Crystal record: Zr2CrN (R-3m)

This crystal was modelled from Zr2InN (R-3m) by replacing In by Cr.

Method
The geometry is from r2SCAN (our DFT code, 500 eV cutoff) under symmetry constraints. Values from the hybrid HSE06 (our DFT code) and PBEsol (our DFT code) follow a separate relaxation.

Computing times, on virtual CPUs of a shared AMD EPYC server
Method | k-points | One run
r2SCAN (our DFT code) | 13×13×13 | 89 s on 1 CPU
PBEsol (our DFT code) | 13×13×13 | 67 s on 1 CPU
r2SCAN+rVV10 (our DFT code) | 13×13×13 | 87 s on 1 CPU
HSE06 (our DFT code) | 11×11×11 | 52 s on 12 CPUs
One run is the wall time to compute the 4-atom cell from scratch, at fixed geometry with those k-points, plus any analysis of its bands, orbitals and charges, which differs between methods.

r2SCAN tends to overstate a metal's moments. HSE06 tends to make a metal's bands too wide and its moments too large, so a GGA is often nearer to measurement. Bulk Zr2CrN was computed with parallel spins. At its relaxed geometry under PBEsol, the lower of two antiparallel starts ends within 15 meV per magnetic atom, so the true order is left open. That test may not hold for r2SCAN, which finds much larger moments.

Structure
data_Zr2CrN
_symmetry_space_group_name_H-M 'R-3m'
_symmetry_Int_Tables_number 166
_cell_length_a 3.226
_cell_length_b 3.226
_cell_length_c 22.386
_cell_angle_alpha 90
_cell_angle_beta 90
_cell_angle_gamma 120
loop_
_atom_site_label
_atom_site_fract_x
_atom_site_fract_y
_atom_site_fract_z
N1 0 0 0.5
Zr1 0 0 0.2244
Cr1 0 0 0

Properties
Method | Formation energy (eV/atom) | Spin moment per atom (μB) | Volume per atom (Å³) | Bulk modulus (GPa)
r2SCAN | −0.745 | 1.01 | 16.81 | n/a
HSE06 | −0.771 | 1.08 | 16.96 | 117
PBEsol | −0.630 | 0.42 | 14.95 | 134

It has no band gap in r2SCAN, and the states at the Fermi level are mainly Zr d and Cr d. It has none in HSE06 either. OFR2 in the program VASP has no result, as it failed a test of convergence.

Stability
At 0 K, r2SCAN finds no imaginary vibration at the zone centre.